Computed properties of W2MoS5Te (P3m1)

The starting structure is that of WS2 (R3m), with 1/3 of the W replaced by Mo and 1/6 of the S replaced by Te in one ordered arrangement.

Our DFT code relaxed the cell in rVV10, with our DFT code's soft PAW datasets, plane waves to 420 eV, Gaussian smearing of 0.1 eV. That geometry also served for the hybrid HSE06+D3(BJ) (our DFT code). A copy was also relaxed with r2SCAN+D3(BJ) (VASP).

Computing times, on virtual CPUs of a shared AMD EPYC server
Method | k-points | One run
rVV10 (our DFT code) | 11×11×2 | 44 s on 1 CPU
r2SCAN+D3(BJ) (VASP) | 11×11×2 | not given
HISS (our DFT code) | 6×6×1 | 91 s on 1 CPU
HSE06+D3(BJ) (our DFT code) | 10×10×2 | 1.8 min on 4 CPUs
PBEsol+DMFT (w2dynamics) | 12×12×2 | not given
One run is the wall time to compute the 9-atom cell from scratch, at fixed geometry with those k-points, plus any analysis of its bands, orbitals and charges, which differs between methods. DMFT's k-points and times are for primitive cells, which can have fewer atoms, and one run covers its bands and all the iterations of its loop.

Spin-orbit coupling is left out of the properties listed below, though the crystal holds Te and W. The formation energy's elemental references include the S8 molecule. The geometry comes from the rVV10 functional, which tends to make lattice constants too large, by up to about 3%.

data_W2MoS5Te
_symmetry_space_group_name_H-M 'P3m1'
_symmetry_Int_Tables_number 156
_cell_length_a 3.277
_cell_length_b 3.277
_cell_length_c 19.103
_cell_angle_alpha 90
_cell_angle_beta 90
_cell_angle_gamma 120
loop_
_atom_site_label
_atom_site_fract_x
_atom_site_fract_y
_atom_site_fract_z
S1 0 0 0.5681
S2 0.6667 0.3333 0.9289
S3 0.6667 0.3333 0.0926
S4 0.3333 0.6667 0.2494
S5 0.3333 0.6667 0.4124
Mo1 0.6667 0.3333 0.3308
Te1 0 0 0.7524
W1 0 0 0.0108
W2 0.3333 0.6667 0.6486

Band gap (eV): rVV10 gives 0.28, HSE06+D3(BJ) gives 0.64, r2SCAN+D3(BJ) gives 0.40
Formation energy (eV/atom): rVV10 gives −0.724, r2SCAN+D3(BJ) gives −0.809
Volume per atom (Å³): rVV10 gives 19.74, r2SCAN+D3(BJ) gives 19.04
Harmonic-mean electron mass (m_e): HSE06+D3(BJ) gives 0.395, r2SCAN+D3(BJ) gives 0.413
Harmonic-mean hole mass (m_e): HSE06+D3(BJ) gives 0.92, r2SCAN+D3(BJ) gives 0.98

Dynamical mean-field theory (PBEsol+DMFT in w2dynamics; U = 3.2 eV and J = 0.53 eV on Mo d; a static U of 3 eV on S p and 2 eV on Te p) describes the paramagnet at 600 K. Such results depend on U and J, and a gap is typically 0.6 eV off. The paramagnet is an insulator, whose states are 4% Mo d just below the gap and 38% just above. It has a gap of about 0.3 eV and no large unscreened d moment.